Relaxed structures: K2NaSb

In K2NaSb, every Sb atom was replaced by P, As or Bi. Each began in the structure of K2NaSb, and the atoms and the lattice relaxed within its symmetry.

K2NaSb (F-43m), relaxed in WC (GPAW):
{"group": "F-43m", "cell": {"a": 8.041}, "sites": [["K", "4a", 0, 0, 0], ["K", "4c", 0.25, 0.25, 0.25], ["Na", "4b", 0, 0, 0.5], ["Sb", "4d", 0.25, 0.25, 0.75]]}

K2NaSb (F-43m), relaxed in mBEEF (VASP):
{"group": "F-43m", "cell": {"a": 8.116}, "sites": [["K", "4a", 0, 0, 0], ["K", "4c", 0.25, 0.25, 0.25], ["Na", "4b", 0, 0, 0.5], ["Sb", "4d", 0.25, 0.25, 0.75]]}

K2NaSb (F-43m), relaxed in LDA (SIESTA):
{"group": "F-43m", "cell": {"a": 7.871}, "sites": [["K", "4a", 0, 0, 0], ["K", "4c", 0.25, 0.25, 0.25], ["Na", "4b", 0, 0, 0.5], ["Sb", "4d", 0.25, 0.25, 0.75]]}

K2NaP (F-43m), relaxed in WC (GPAW):
{"group": "F-43m", "cell": {"a": 7.519}, "sites": [["K", "4a", 0, 0, 0], ["K", "4c", 0.25, 0.25, 0.25], ["Na", "4b", 0, 0, 0.5], ["P", "4d", 0.25, 0.25, 0.75]]}

K2NaP (F-43m), relaxed in mBEEF (VASP):
{"group": "F-43m", "cell": {"a": 7.575}, "sites": [["K", "4a", 0, 0, 0], ["K", "4c", 0.25, 0.25, 0.25], ["Na", "4b", 0, 0, 0.5], ["P", "4d", 0.25, 0.25, 0.75]]}

K2NaP (F-43m), relaxed in LDA (SIESTA):
{"group": "F-43m", "cell": {"a": 7.356}, "sites": [["K", "4a", 0, 0, 0], ["K", "4c", 0.25, 0.25, 0.25], ["Na", "4b", 0, 0, 0.5], ["P", "4d", 0.25, 0.25, 0.75]]}

K2NaAs (F-43m), relaxed in WC (GPAW):
{"group": "F-43m", "cell": {"a": 7.689}, "sites": [["As", "4d", 0.25, 0.25, 0.75], ["K", "4a", 0, 0, 0], ["K", "4c", 0.25, 0.25, 0.25], ["Na", "4b", 0, 0, 0.5]]}

K2NaAs (F-43m), relaxed in mBEEF (VASP):
{"group": "F-43m", "cell": {"a": 7.703}, "sites": [["As", "4d", 0.25, 0.25, 0.75], ["K", "4a", 0, 0, 0], ["K", "4c", 0.25, 0.25, 0.25], ["Na", "4b", 0, 0, 0.5]]}

K2NaAs (F-43m), relaxed in LDA (SIESTA):
{"group": "F-43m", "cell": {"a": 7.51}, "sites": [["As", "4d", 0.25, 0.25, 0.75], ["K", "4a", 0, 0, 0], ["K", "4c", 0.25, 0.25, 0.25], ["Na", "4b", 0, 0, 0.5]]}

K2NaBi (F-43m), relaxed in WC (GPAW):
{"group": "F-43m", "cell": {"a": 8.2}, "sites": [["Bi", "4d", 0.25, 0.25, 0.75], ["K", "4a", 0, 0, 0], ["K", "4c", 0.25, 0.25, 0.25], ["Na", "4b", 0, 0, 0.5]]}

K2NaBi (F-43m), relaxed in mBEEF (VASP):
{"group": "F-43m", "cell": {"a": 8.247}, "sites": [["Bi", "4d", 0.25, 0.25, 0.75], ["K", "4a", 0, 0, 0], ["K", "4c", 0.25, 0.25, 0.25], ["Na", "4b", 0, 0, 0.5]]}

K2NaBi (F-43m), relaxed in LDA (SIESTA):
{"group": "F-43m", "cell": {"a": 8.011}, "sites": [["Bi", "4d", 0.25, 0.25, 0.75], ["K", "4a", 0, 0, 0], ["K", "4c", 0.25, 0.25, 0.25], ["Na", "4b", 0, 0, 0.5]]}

K2NaBi (F-43m), held on the lattice of K2NaSb, relaxed in r2SCAN (VASP):
{"group": "F-43m", "cell": {"a": 8.092}, "sites": [["Bi", "4d", 0.25, 0.25, 0.75], ["K", "4a", 0, 0, 0], ["K", "4c", 0.25, 0.25, 0.25], ["Na", "4b", 0, 0, 0.5]]}

K2NaBi (F-43m), held on the lattice of K2NaSb, relaxed in WC (GPAW):
{"group": "F-43m", "cell": {"a": 8.041}, "sites": [["Bi", "4d", 0.25, 0.25, 0.75], ["K", "4a", 0, 0, 0], ["K", "4c", 0.25, 0.25, 0.25], ["Na", "4b", 0, 0, 0.5]]}

K2NaBi (F-43m), held on the lattice of K2NaSb, relaxed in mBEEF (VASP):
{"group": "F-43m", "cell": {"a": 8.115}, "sites": [["Bi", "4d", 0.25, 0.25, 0.75], ["K", "4a", 0, 0, 0], ["K", "4c", 0.25, 0.25, 0.25], ["Na", "4b", 0, 0, 0.5]]}

K2NaBi (F-43m), held on the lattice of K2NaSb, relaxed in LDA (SIESTA):
{"group": "F-43m", "cell": {"a": 7.871}, "sites": [["Bi", "4d", 0.25, 0.25, 0.75], ["K", "4a", 0, 0, 0], ["K", "4c", 0.25, 0.25, 0.25], ["Na", "4b", 0, 0, 0.5]]}
